Relaxed structures: Ti3Ta2Nb2Ru7

One point defect at a time was put into Ti3Ta2Nb2Ru7: Ti vacancy (site 3 of 3); Ta vacancy (site 1 of 2). The perfect cell has 28 atoms. Its lattice was held, and the atoms relaxed.

Ti3Ta2Nb2Ru7 (Pm), relaxed in r2SCAN+D3(BJ)-ATM:
{"group": "Pm", "cell": {"a": 7.135, "b": 3.071, "c": 9.678, "beta": 95.84}, "sites": [["Nb", "1b", 0.4344, 0.5, 0.1316], ["Nb", "1b", 0.7029, 0.5, 0.5884], ["Ru", "1a", 0.141, 0, 0.2144], ["Ru", "1a", 0.2895, 0, 0.926], ["Ru", "1a", 0.3942, 0, 0.6288], ["Ru", "1a", 0.5573, 0, 0.3531], ["Ru", "1a", 0.73, 0, 0.0749], ["Ru", "1a", 0.8912, 0, 0.8007], ["Ru", "1a", 0.9972, 0, 0.5018], ["Ta", "1b", 0.5825, 0.5, 0.841], ["Ta", "1b", 0.8513, 0.5, 0.2966], ["Ti", "1b", 0.0081, 0.5, 0.0048], ["Ti", "1b", 0.1434, 0.5, 0.7145], ["Ti", "1b", 0.2769, 0.5, 0.4234]]}

A neutral Ti vacancy (site 3 of 3) in Ti3Ta2Nb2Ru7 (Pm), 28-atom cell, relaxed in r2SCAN:
27
Lattice="0 -6.153 0 7.147 0 0.1596 -1.2058 3.0765 9.6261" pbc="T T T"
Ru 5.116 -4.609 0.826
Ru 5.116 -1.544 0.826
Nb 2.892 -3.076 1.391
Nb 2.876 0 1.353
Ru 0.753 -4.615 2.086
Ru 0.753 -1.538 2.086
Ta 5.787 0 2.936
Ta 5.803 -3.076 2.971
Ru 3.589 -4.621 3.512
Ru 3.589 -1.532 3.512
Ti 1.5 -3.076 4.189
Ti 1.471 0 4.25
Ru -0.577 -1.536 4.837
Ru -0.577 1.536 4.837
Nb 4.363 -3.076 5.669
Nb 4.429 0 5.676
Ru 2.216 -1.531 6.227
Ru 2.216 1.531 6.227
Ti 0.159 -3.076 6.894
Ru 5.237 -1.531 7.74
Ru 5.237 1.531 7.74
Ta 3.085 -3.076 8.303
Ta 3.028 0 8.301
Ru 0.89 -1.537 8.942
Ru 0.89 1.537 8.942
Ti -1.151 0 9.539
Ti -1.176 -3.076 9.598

A neutral Ti vacancy (site 3 of 3) in Ti3Ta2Nb2Ru7 (Pm), 28-atom cell, relaxed in PBEsol:
27
Lattice="0 -6.1077 0 7.1117 0 0.1625 -1.1947 3.0539 9.5662" pbc="T T T"
Ru 5.099 -4.575 0.826
Ru 5.099 -1.533 0.826
Nb 2.868 0 1.332
Nb 2.883 -3.054 1.37
Ru 0.754 -4.581 2.074
Ru 0.754 -1.526 2.074
Ta 5.754 0 2.934
Ta 5.77 -3.054 2.97
Ru 3.562 -4.588 3.491
Ru 3.562 -1.52 3.491
Ti 1.496 -3.054 4.16
Ti 1.465 0 4.212
Ru -0.565 -1.52 4.822
Ru -0.565 1.52 4.822
Nb 4.342 -3.054 5.644
Nb 4.397 0 5.648
Ru 2.188 -1.516 6.185
Ru 2.188 1.516 6.185
Ti 0.161 -3.054 6.851
Ru 5.237 -1.516 7.698
Ru 5.237 1.516 7.698
Ta 3.077 -3.054 8.247
Ta 3.03 0 8.248
Ru 0.881 -1.521 8.873
Ru 0.881 1.521 8.873
Ti -1.163 -3.054 9.543
Ti -1.137 0 9.493

A neutral Ti vacancy (site 3 of 3) in Ti3Ta2Nb2Ru7 (Pm), 28-atom cell, relaxed in r2SCAN+D3(BJ)-ATM:
27
Lattice="0 -6.1412 0 7.1331 0 0.161 -1.2011 3.0706 9.6029" pbc="T T T"
Ru 5.107 -4.6 0.826
Ru 5.107 -1.541 0.826
Nb 2.873 0 1.347
Nb 2.887 -3.071 1.386
Ru 0.753 -4.606 2.081
Ru 0.753 -1.535 2.081
Ta 5.775 0 2.933
Ta 5.79 -3.071 2.969
Ru 3.581 -4.612 3.504
Ru 3.581 -1.529 3.504
Ti 1.498 -3.071 4.179
Ti 1.468 0 4.238
Ru -0.573 -1.532 4.829
Ru -0.573 1.532 4.829
Nb 4.355 -3.071 5.66
Nb 4.419 0 5.665
Ru 2.207 -1.527 6.211
Ru 2.207 1.527 6.211
Ti 0.161 -3.071 6.878
Ru 5.236 -1.527 7.724
Ru 5.236 1.527 7.724
Ta 3.083 -3.071 8.28
Ta 3.027 0 8.28
Ru 0.889 -1.533 8.918
Ru 0.889 1.533 8.918
Ti -1.145 0 9.518
Ti -1.171 -3.071 9.575

A neutral Ta vacancy (site 1 of 2) in Ti3Ta2Nb2Ru7 (Pm), 28-atom cell, relaxed in r2SCAN:
27
Lattice="0 -6.153 0 7.147 0 0.1596 -1.2058 3.0765 9.6261" pbc="T T T"
Ti 7.14 -3.076 0.184
Ti 7.108 0 0.253
Ru 5.047 -4.617 0.815
Ru 5.047 -1.536 0.815
Nb 2.838 -3.076 1.447
Nb 2.916 0 1.443
Ru 0.751 -4.619 2.094
Ru 0.751 -1.534 2.094
Ta 5.793 -3.076 2.904
Ru 3.625 -4.624 3.516
Ru 3.625 -1.529 3.516
Ti 1.479 0 4.136
Ti 1.537 -3.076 4.168
Ru -0.54 -1.532 4.824
Ru -0.54 1.532 4.824
Nb 4.483 0 5.511
Nb 4.438 -3.076 5.603
Ru 2.262 -1.528 6.229
Ru 2.262 1.528 6.229
Ti 0.141 -3.076 6.867
Ti 0.169 0 6.885
Ru 5.228 -1.532 7.724
Ru 5.228 1.532 7.724
Ta 3.055 -3.076 8.321
Ta 3.074 0 8.36
Ru 0.866 -1.541 8.947
Ru 0.866 1.541 8.947

A neutral Ta vacancy (site 1 of 2) in Ti3Ta2Nb2Ru7 (Pm), 28-atom cell, relaxed in PBEsol:
27
Lattice="0 -6.1077 0 7.1117 0 0.1625 -1.1947 3.0539 9.5662" pbc="T T T"
Ti -0.003 -3.054 0.03
Ti 7.077 0 0.253
Ru 5.04 -4.59 0.827
Ru 5.04 -1.518 0.827
Nb 2.834 -3.054 1.433
Nb 2.901 0 1.422
Ru 0.745 -4.59 2.082
Ru 0.745 -1.518 2.082
Ta 5.764 -3.054 2.897
Ru 3.615 -4.595 3.497
Ru 3.615 -1.513 3.497
Ti 1.534 -3.054 4.134
Ti 1.483 0 4.106
Ru -0.539 -1.516 4.789
Ru -0.539 1.516 4.789
Nb 4.457 0 5.494
Nb 4.412 -3.054 5.58
Ru 2.242 -1.516 6.185
Ru 2.242 1.516 6.185
Ti 0.142 -3.054 6.817
Ti 0.168 0 6.838
Ru 5.213 -1.521 7.685
Ru 5.213 1.521 7.685
Ta 3.043 -3.054 8.275
Ta 3.061 0 8.316
Ru 0.856 -1.529 8.885
Ru 0.856 1.529 8.885

A neutral Ta vacancy (site 1 of 2) in Ti3Ta2Nb2Ru7 (Pm), 28-atom cell, relaxed in r2SCAN+D3(BJ)-ATM:
27
Lattice="0 -6.1412 0 7.1331 0 0.161 -1.2011 3.0706 9.6029" pbc="T T T"
Ti 7.126 -3.071 0.186
Ti 7.094 0 0.254
Ru 5.04 -4.61 0.817
Ru 5.04 -1.531 0.817
Nb 2.834 -3.071 1.444
Nb 2.91 0 1.438
Ru 0.748 -4.612 2.09
Ru 0.748 -1.53 2.09
Ta 5.782 -3.071 2.9
Ru 3.621 -4.617 3.508
Ru 3.621 -1.524 3.508
Ti 1.479 0 4.126
Ti 1.535 -3.071 4.158
Ru -0.537 -1.528 4.81
Ru -0.537 1.528 4.81
Nb 4.475 0 5.499
Nb 4.43 -3.071 5.593
Ru 2.257 -1.524 6.214
Ru 2.257 1.524 6.214
Ti 0.143 -3.071 6.85
Ti 0.17 0 6.868
Ru 5.222 -1.528 7.708
Ru 5.222 1.528 7.708
Ta 3.051 -3.071 8.302
Ta 3.07 0 8.342
Ru 0.864 -1.538 8.925
Ru 0.864 1.538 8.925
